Relaxed structures: CsO3Cl

Biaxial strain was applied to CsO3Cl in the (11-20) plane. Positive strain is tensile. The atoms and the rest of the lattice relaxed, so that the only stress is the imposed one.

CsO3Cl (R3m), relaxed in PBE+D3(BJ) (CP2K):
{"group": "R3m", "cell": {"a": 6.493, "c": 8.458}, "sites": [["Cl", "3a", 0, 0, 0.509], ["Cs", "3a", 0, 0, 0.0446], ["O", "9b", 0.0795, 0.5398, 0.1075]]}

CsO3Cl (R3m), -1.5% biaxial strain in the (11-20) plane, relaxed in PBE (VASP):
{"group": "Cm", "cell": {"a": 6.901, "b": 6.553, "c": 4.701, "beta": 96.06}, "sites": [["Cl", "2a", 0.0075, 0.5, 0.493], ["Cs", "2a", 0.0402, 0, 0.9572], ["O", "2a", 0.0697, 0.5, 0.8106], ["O", "4b", 0.3793, 0.185, 0.4316]]}

CsO3Cl (R3m), -1.5% biaxial strain in the (11-20) plane, relaxed in PBE+D3(BJ) (CP2K):
{"group": "Cm", "cell": {"a": 6.669, "b": 6.551, "c": 4.62, "beta": 93.33}, "sites": [["Cl", "2a", 0.0099, 0.5, 0.4908], ["Cs", "2a", 0.0445, 0, 0.9532], ["O", "2a", 0.0689, 0.5, 0.8176], ["O", "4b", 0.3763, 0.1887, 0.4312]]}

CsO3Cl (R3m), -0.75% biaxial strain in the (11-20) plane, relaxed in PBE (VASP):
{"group": "Cm", "cell": {"a": 6.953, "b": 6.517, "c": 4.737, "beta": 96.06}, "sites": [["Cl", "2a", 0.0072, 0.5, 0.4929], ["Cs", "2a", 0.0397, 0, 0.9591], ["O", "2a", 0.0689, 0.5, 0.8083], ["O", "4b", 0.3801, 0.1861, 0.4318]]}

CsO3Cl (R3m), -0.75% biaxial strain in the (11-20) plane, relaxed in PBE+D3(BJ) (CP2K):
{"group": "Cm", "cell": {"a": 6.72, "b": 6.522, "c": 4.655, "beta": 93.33}, "sites": [["Cl", "2a", 0.0094, 0.5, 0.4909], ["Cs", "2a", 0.0446, 0, 0.9544], ["O", "2a", 0.0683, 0.5, 0.8153], ["O", "4b", 0.3769, 0.1895, 0.4317]]}

CsO3Cl (R3m), +0.75% biaxial strain in the (11-20) plane, relaxed in PBE (VASP):
{"group": "Cm", "cell": {"a": 7.058, "b": 6.448, "c": 4.808, "beta": 96.06}, "sites": [["Cl", "2a", 0.0068, 0.5, 0.4931], ["Cs", "2a", 0.0385, 0, 0.9627], ["O", "2a", 0.067, 0.5, 0.8041], ["O", "4b", 0.3818, 0.1881, 0.4321]]}

CsO3Cl (R3m), +0.75% biaxial strain in the (11-20) plane, relaxed in PBE+D3(BJ) (CP2K):
{"group": "Cm", "cell": {"a": 6.822, "b": 6.463, "c": 4.726, "beta": 93.33}, "sites": [["Cl", "2a", 0.0085, 0.5, 0.4912], ["Cs", "2a", 0.0447, 0, 0.9565], ["O", "2a", 0.067, 0.5, 0.8108], ["O", "4b", 0.3779, 0.1912, 0.4328]]}

CsO3Cl (R3m), +1.5% biaxial strain in the (11-20) plane, relaxed in PBE (VASP) (doubtful):
{"group": "Cm", "cell": {"a": 7.111, "b": 6.415, "c": 4.844, "beta": 96.06}, "sites": [["Cl", "2a", 0.0067, 0.5, 0.4932], ["Cs", "2a", 0.0379, 0, 0.9646], ["O", "2a", 0.0659, 0.5, 0.8021], ["O", "4b", 0.3828, 0.1891, 0.4321]]}

CsO3Cl (R3m), +1.5% biaxial strain in the (11-20) plane, relaxed in PBE+D3(BJ) (CP2K):
{"group": "Cm", "cell": {"a": 6.873, "b": 6.43, "c": 4.761, "beta": 93.33}, "sites": [["Cl", "2a", 0.0081, 0.5, 0.4913], ["Cs", "2a", 0.0446, 0, 0.9576], ["O", "2a", 0.0662, 0.5, 0.8087], ["O", "4b", 0.3785, 0.1923, 0.4332]]}

CsO3Cl (R3m), +1.5% biaxial strain in the (11-20) plane, other dimensions held, relaxed in PBE (VASP):
{"group": "Cm", "cell": {"a": 7.111, "b": 6.483, "c": 4.844, "beta": 96.06}, "sites": [["Cl", "2a", 0.0068, 0.5, 0.4932], ["Cs", "2a", 0.0372, 0, 0.9641], ["O", "2a", 0.0664, 0.5, 0.802], ["O", "4b", 0.3828, 0.1872, 0.4323]]}

CsO3Cl (R3m), +1.5% biaxial strain in the (11-20) plane, other dimensions held, relaxed in PBE+D3(BJ) (CP2K):
{"group": "Cm", "cell": {"a": 6.873, "b": 6.493, "c": 4.761, "beta": 93.33}, "sites": [["Cl", "2a", 0.0082, 0.5, 0.4914], ["Cs", "2a", 0.0442, 0, 0.9572], ["O", "2a", 0.0666, 0.5, 0.8087], ["O", "4b", 0.3785, 0.1904, 0.4333]]}
